Orthorhombic Te2SeO7 from first principles

The starting structure is a calculated one from the Open Quantum Materials Database.

Method
We optimised the atoms and lattice with plane-wave r2SCAN+D3(BJ) in our DFT code, keeping the symmetry. We then ran the hybrid HSE06+D3(BJ) (our DFT code) on the result. For comparison we relaxed it with rVV10 (our DFT code) and the machine-learned potential SevenNet-l3i5+D3(BJ).

Computing times, on virtual CPUs of a shared AMD EPYC server
Method | k-points | One run
r2SCAN+D3(BJ) (our DFT code) | 3×3×5 | 1.7 min on 1 CPU
r2SCAN+D3(BJ) (VASP) | 3×3×5 | not given
rVV10 (our DFT code) | 3×3×5 | 71 s on 1 CPU
r2SCAN (VASP) | 3×3×5 | not given
MS-B86bl (VASP) | 3×3×5 | not given
HSE06+D3(BJ) (our DFT code) | 2×2×3 | 2.5 min on 1 CPU
SevenNet-l3i5+D3(BJ) | n/a | under 1 s on 1 CPU
One run is the wall time to compute the 20-atom cell from scratch, at fixed geometry with those k-points, plus any analysis of its bands, orbitals and charges, which differs between methods. Semilocal runs correct the energies, forces and stresses of HSE06+D3(BJ) (our DFT code) for a coarse k-mesh, and a single run's time leaves them out.

Spin-orbit coupling is left out of the properties listed below, though the crystal holds Te. The HSE06+D3(BJ) k-mesh is coarse, which can put its gap about 0.05 eV off.

Structure
data_Te2SeO7
_symmetry_space_group_name_H-M 'Pmn21'
_symmetry_Int_Tables_number 31
_cell_length_a 8.608
_cell_length_b 7.378
_cell_length_c 4.792
_cell_angle_alpha 90
_cell_angle_beta 90
_cell_angle_gamma 90
loop_
_atom_site_label
_atom_site_fract_x
_atom_site_fract_y
_atom_site_fract_z
O1 0 0.8983 0.8653
O2 0 0.6965 0.3127
O3 0 0.3352 0.4395
O4 0.342 0.4295 0.2546
O5 0.2155 0.0824 0.1471
Se1 0 0.541 0.5604
Te1 0.2944 0.1707 0.4909

Te has 4 O at 1.90 to 2.26 Å; Se has 4 O at 1.63 to 1.66 Å.

Stability
At 0 K, rVV10 finds no imaginary vibration at the zone centre.

Properties
Property | r2SCAN+D3(BJ) | HSE06+D3(BJ) | rVV10 | SevenNet-l3i5+D3(BJ)
Band gap (eV) | 3.66 | 4.54 | 2.86 | n/a
Formation energy (eV/atom) | −0.917 | n/a | −0.915 | −0.889
Volume per atom (Å³) | 15.22 | n/a | 15.62 | 15.29
Bulk modulus (GPa) | n/a | n/a | 33 | 28
Harmonic-mean electron mass (m_e) | 1.218 | 1.126 | 1.279 | n/a
Harmonic-mean hole mass (m_e) | 1.61 | 1.56 | 1.94 | n/a

In r2SCAN+D3(BJ) the gap is indirect; the valence edge is mainly O p; the conduction edge is mainly Te p and O p.